Crystal record: Pd2Pt6Ga (Imm2)

Pd2Pt6Ga was derived from Pt8In (I4/mmm) by replacing 25% of the Pt by Pd in an ordered pattern, then replacing In by Ga.

Method
We optimised the atoms and lattice with plane-wave r2SCAN in our DFT code, keeping the symmetry. For comparison we relaxed it with the hybrid HSE06 (our DFT code) and the machine-learned potential PET-MAD-S 1.6.

Computing times, on virtual CPUs of a shared AMD EPYC server
Method | k-points | One run
r2SCAN (our DFT code) | 9×9×9 | 3.9 min on 1 CPU
TASK (VASP) | 9×9×9 | not given
r2SCAN+SOC (our DFT code) | 9×9×9 | 1.7 min on 4 CPUs
HSE06 (our DFT code) | 9×9×9 | 98 s on 16 CPUs
PET-MAD-S 1.6 | n/a | under 1 s on 1 CPU
One run is the wall time to compute the 9-atom cell from scratch, at fixed geometry with those k-points, plus any analysis of its bands, orbitals and charges, which differs between methods.

HSE06 tends to make a metal's bands too wide and its moments too large, so a GGA is often nearer to measurement. The density of states is a broadened average over interpolated bands, and can be 20% or more from the value at the Fermi level itself.

Structure
Orthorhombic, Imm2 (No. 44), with a = 3.917 Å, b = 8.299 Å, c = 8.302 Å
Ga 2a (0, 0, 0.001)
Pd 4d (0, 0.337, 0.664)
Pt 4d (0, 0.336, 0.337), 2a (0, 0, 0.670), 2a (0, 0, 0.330), 4d (0, 0.330, 0.999)

Stability
At 0 K, PET-MAD-S 1.6 finds no imaginary vibration in a supercell of 72 atoms.

Properties
Property | r2SCAN | HSE06 | PET-MAD-S 1.6
Formation energy (eV/atom) | −0.233 | −0.295 | −0.248
Volume per atom (Å³) | 14.99 | 14.88 | 15.06
Bulk modulus (GPa) | n/a | n/a | 204
Density of states at E_F (states/eV per atom) | 0.96 | 0.78 | n/a

It has no band gap in r2SCAN, and the states at the Fermi level are mainly Pt d and Pd d. It has none in HSE06 either.